Relaxed structures: YFe2Ge2

In YFe2Ge2, a fraction x of the Ge atoms was replaced by Si. Every composition used one cell of 10 atoms with 4 of these sites, and the atoms and the lattice relaxed.

YFe2Ge2 (I4/mmm), spin-polarized, relaxed in LDA (GPAW) (doubtful):
{"group": "I4/mmm", "cell": {"a": 3.94, "c": 9.711}, "sites": [["Fe", "4d", 0, 0.5, 0.25], ["Ge", "4e", 0, 0, 0.3683], ["Y", "2a", 0, 0, 0]]}

YFe2Ge2 (started in I4/mmm), spin-polarized, relaxed in GAM (VASP) (doubtful):
{"group": "Fmmm", "cell": {"a": 5.495, "b": 5.497, "c": 11.07}, "sites": [["Fe", "8f", 0.25, 0.25, 0.25], ["Ge", "8i", 0, 0, 0.3884], ["Y", "4a", 0, 0, 0]]}

YFe2Ge2 (started in I4/mmm), spin-polarized, relaxed in rMS-RPBEl (VASP) (doubtful):
{"group": "Fmmm", "cell": {"a": 5.539, "b": 5.55, "c": 10.816}, "sites": [["Fe", "8f", 0.25, 0.25, 0.25], ["Ge", "8i", 0, 0, 0.385], ["Y", "4a", 0, 0, 0]]}

Y2Fe4SiGe3 (Amm2), spin-polarized, relaxed in GAM (VASP) (doubtful):
{"group": "Amm2", "cell": {"a": 5.459, "b": 5.453, "c": 10.897}, "sites": [["Fe", "8f", 0.242, 0.2452, 0.7471], ["Ge", "2a", 0, 0, 0.392], ["Ge", "2b", 0.5, 0, 0.1133], ["Ge", "2b", 0.5, 0, 0.8869], ["Si", "2a", 0, 0, 0.6111], ["Y", "2a", 0, 0, 0.0041], ["Y", "2b", 0.5, 0, 0.5042]]}

Y2Fe4SiGe3 (Amm2), spin-polarized, relaxed in r2SCAN (our DFT code) (doubtful):
{"group": "Amm2", "cell": {"a": 5.528, "b": 5.523, "c": 10.748}, "sites": [["Fe", "8f", 0.2431, 0.2461, 0.2521], ["Ge", "2a", 0, 0, 0.611], ["Ge", "2b", 0.5, 0, 0.1159], ["Ge", "2b", 0.5, 0, 0.884], ["Si", "2a", 0, 0, 0.3848], ["Y", "2a", 0, 0, 0.998], ["Y", "2b", 0.5, 0, 0.4979]]}

YFe2SiGe (started in I4mm), spin-polarized, relaxed in LDA (GPAW):
{"group": "Fmm2", "cell": {"a": 5.528, "b": 5.529, "c": 9.553}, "sites": [["Fe", "8b", 0.25, 0.25, 0.2543], ["Ge", "4a", 0, 0, 0.629], ["Si", "4a", 0, 0, 0.3635], ["Y", "4a", 0, 0, 0.9989]]}

YFe2SiGe (I4mm), spin-polarized, relaxed in r2SCAN (our DFT code) (doubtful):
{"group": "I4mm", "cell": {"a": 3.891, "c": 10.656}, "sites": [["Fe", "4b", 0, 0.5, 0.2461], ["Ge", "2a", 0, 0, 0.3878], ["Si", "2a", 0, 0, 0.6166], ["Y", "2a", 0, 0, 0.0035]]}

YFe2SiGe (started in I4mm), spin-polarized, relaxed in HSE06 (our DFT code) (doubtful):
{"group": "Fmm2", "cell": {"a": 5.505, "b": 5.507, "c": 10.886}, "sites": [["Fe", "8b", 0.25, 0.25, 0.2536], ["Ge", "4a", 0, 0, 0.609], ["Si", "4a", 0, 0, 0.3873], ["Y", "4a", 0, 0, 0.9967]]}

Y2Fe4Si3Ge (Amm2), relaxed in GAM (VASP):
{"group": "Amm2", "cell": {"a": 5.528, "b": 5.525, "c": 9.472}, "sites": [["Fe", "8f", 0.2559, 0.2493, 0.2472], ["Ge", "2a", 0, 0, 0.3775], ["Si", "2a", 0, 0, 0.6381], ["Si", "2b", 0.5, 0, 0.1236], ["Si", "2b", 0.5, 0, 0.8695], ["Y", "2a", 0, 0, 0.9999], ["Y", "2b", 0.5, 0, 0.5026]]}

YFe2Si2 (Fmmm), relaxed in PBEsol (our DFT code):
{"group": "Fmmm", "cell": {"a": 5.535, "b": 5.536, "c": 9.446}, "sites": [["Fe", "8f", 0.25, 0.25, 0.25], ["Si", "8i", 0, 0, 0.3658], ["Y", "4a", 0, 0, 0]]}

YFe2Si2 (started in Fmmm), relaxed in GAM (VASP):
{"group": "I4/mmm", "cell": {"a": 3.876, "c": 9.364}, "sites": [["Fe", "4d", 0, 0.5, 0.25], ["Si", "4e", 0, 0, 0.3717], ["Y", "2a", 0, 0, 0]]}

YFe2Si2 (started in Fmmm), relaxed in r2SCAN (our DFT code):
{"group": "I4/mmm", "cell": {"a": 3.951, "c": 9.443}, "sites": [["Fe", "4d", 0, 0.5, 0.25], ["Si", "4e", 0, 0, 0.3628], ["Y", "2a", 0, 0, 0]]}

YFe2Si2 (started in Fmmm), relaxed in HSE06 (our DFT code):
{"group": "I4/mmm", "cell": {"a": 3.972, "c": 9.258}, "sites": [["Fe", "4d", 0, 0.5, 0.25], ["Si", "4e", 0, 0, 0.3558], ["Y", "2a", 0, 0, 0]]}
